Relaxed structures: Cs2SnCl2I2

One point defect at a time was put into Cs2SnCl2I2: Cl vacancy; Sn-on-I antisite. The perfect cell has 35 atoms. Its lattice was held, and the atoms relaxed.

Cs2SnCl2I2 (I4/mmm), relaxed in r2SCAN (VASP):
{"group": "I4/mmm", "cell": {"a": 5.61, "c": 19.112}, "sites": [["Cl", "4c", 0, 0.5, 0], ["Cs", "4e", 0, 0, 0.3705], ["I", "4e", 0, 0, 0.1662], ["Sn", "2a", 0, 0, 0]]}

A neutral Cl vacancy in Cs2SnCl2I2 (I4/mmm), 35-atom cell, spin-polarized, relaxed in r2SCAN (VASP):
{"group": "C2/m", "cell": {"a": 17.74, "b": 19.112, "c": 12.544, "beta": 135.0}, "sites": [["Cl", "2b", 0, 0.5, 0], ["Cl", "4i", 0.0877, 0.5, 0.7912], ["Cl", "4i", 0.0995, 0, 0.8153], ["Cl", "4i", 0.2002, 0, 0.6012], ["Cl", "4i", 0.2102, 0.5, 0.6256], ["Cs", "4h", 0, 0.124, 0.5], ["Cs", "8j", 0.1079, 0.372, 0.3119], ["Cs", "8j", 0.2147, 0.1336, 0.1044], ["I", "4h", 0, 0.3318, 0.5], ["I", "8j", 0.0922, 0.1616, 0.2772], ["I", "8j", 0.1984, 0.3338, 0.1053], ["Sn", "2d", 0, 0.5, 0.5], ["Sn", "4i", 0.0717, 0, 0.2163], ["Sn", "4i", 0.2022, 0.5, 0.1112]]}

A neutral Cl vacancy in Cs2SnCl2I2 (I4/mmm), 35-atom cell, spin-polarized, relaxed in PBEsol (VASP):
{"group": "C2/m", "cell": {"a": 17.512, "b": 18.799, "c": 12.383, "beta": 135.0}, "sites": [["Cl", "2b", 0, 0.5, 0], ["Cl", "4i", 0.0979, 0.5, 0.8038], ["Cl", "4i", 0.1019, 0, 0.8064], ["Cl", "4i", 0.1919, 0, 0.5752], ["Cl", "4i", 0.2049, 0.5, 0.6133], ["Cs", "4h", 0, 0.1269, 0.5], ["Cs", "8j", 0.1046, 0.3714, 0.3069], ["Cs", "8j", 0.2077, 0.1321, 0.1018], ["I", "4h", 0, 0.3326, 0.5], ["I", "8j", 0.0953, 0.1658, 0.2868], ["I", "8j", 0.2, 0.3336, 0.104], ["Sn", "2d", 0, 0.5, 0.5], ["Sn", "4i", 0.0875, 0, 0.2642], ["Sn", "4i", 0.2035, 0.5, 0.1122]]}

A neutral Cl vacancy in Cs2SnCl2I2 (I4/mmm), 35-atom cell, spin-polarized, relaxed in HSE06 (VASP):
{"group": "C2/m", "cell": {"a": 17.838, "b": 19.307, "c": 12.613, "beta": 135.0}, "sites": [["Cl", "2b", 0, 0.5, 0], ["Cl", "4i", 0.0777, 0.5, 0.7834], ["Cl", "4i", 0.1035, 0, 0.8294], ["Cl", "4i", 0.2006, 0, 0.6085], ["Cl", "4i", 0.214, 0.5, 0.6388], ["Cs", "4h", 0, 0.1251, 0.5], ["Cs", "8j", 0.1109, 0.3708, 0.3148], ["Cs", "8j", 0.2173, 0.1369, 0.106], ["I", "4h", 0, 0.3331, 0.5], ["I", "8j", 0.0905, 0.1593, 0.2721], ["I", "8j", 0.1989, 0.3355, 0.1062], ["Sn", "2d", 0, 0.5, 0.5], ["Sn", "4i", 0.068, 0, 0.2056], ["Sn", "4i", 0.1999, 0.5, 0.106]]}

A neutral Sn-on-I antisite in Cs2SnCl2I2 (I4/mmm), 35-atom cell, spin-polarized, relaxed in r2SCAN (VASP):
{"group": "I4", "cell": {"a": 12.544, "c": 19.112}, "sites": [["Cl", "4b", 0, 0.5, 0.2013], ["Cl", "8c", 0.0999, 0.1999, 0.6999], ["Cl", "8c", 0.1005, 0.1999, 0.2007], ["Cs", "2a", 0, 0, 0.5682], ["Cs", "2a", 0, 0, 0.8243], ["Cs", "8c", 0.0989, 0.7024, 0.33], ["Cs", "8c", 0.102, 0.6923, 0.0717], ["I", "2a", 0, 0, 0.3643], ["I", "8c", 0.0992, 0.7018, 0.8669], ["I", "8c", 0.1026, 0.7002, 0.5342], ["Sn", "2a", 0, 0, 0.0329], ["Sn", "2a", 0, 0, 0.1901], ["Sn", "8c", 0.1015, 0.7, 0.701]]}

A neutral Sn-on-I antisite in Cs2SnCl2I2 (I4/mmm), 35-atom cell, spin-polarized, relaxed in PBEsol (VASP):
{"group": "I4", "cell": {"a": 12.383, "c": 18.799}, "sites": [["Cl", "4b", 0, 0.5, 0.2016], ["Cl", "8c", 0.0995, 0.1999, 0.6995], ["Cl", "8c", 0.1005, 0.1996, 0.2012], ["Cs", "2a", 0, 0, 0.5671], ["Cs", "2a", 0, 0, 0.8241], ["Cs", "8c", 0.0989, 0.7021, 0.3305], ["Cs", "8c", 0.1021, 0.6922, 0.0715], ["I", "2a", 0, 0, 0.363], ["I", "8c", 0.099, 0.703, 0.8679], ["I", "8c", 0.1027, 0.6999, 0.5337], ["Sn", "2a", 0, 0, 0.0308], ["Sn", "2a", 0, 0, 0.1897], ["Sn", "8c", 0.1015, 0.7, 0.7012]]}

A neutral Sn-on-I antisite in Cs2SnCl2I2 (I4/mmm), 35-atom cell, spin-polarized, relaxed in HSE06 (VASP):
{"group": "I4", "cell": {"a": 12.613, "c": 19.307}, "sites": [["Cl", "4b", 0, 0.5, 0.201], ["Cl", "8c", 0.1, 0.1997, 0.6997], ["Cl", "8c", 0.1006, 0.2001, 0.2007], ["Cs", "2a", 0, 0, 0.5665], ["Cs", "2a", 0, 0, 0.825], ["Cs", "8c", 0.0988, 0.7026, 0.3317], ["Cs", "8c", 0.1025, 0.6914, 0.07], ["I", "2a", 0, 0, 0.3637], ["I", "8c", 0.0993, 0.7019, 0.8651], ["I", "8c", 0.1028, 0.6999, 0.5357], ["Sn", "2a", 0, 0, 0.0352], ["Sn", "2a", 0, 0, 0.192], ["Sn", "8c", 0.1016, 0.6999, 0.7009]]}
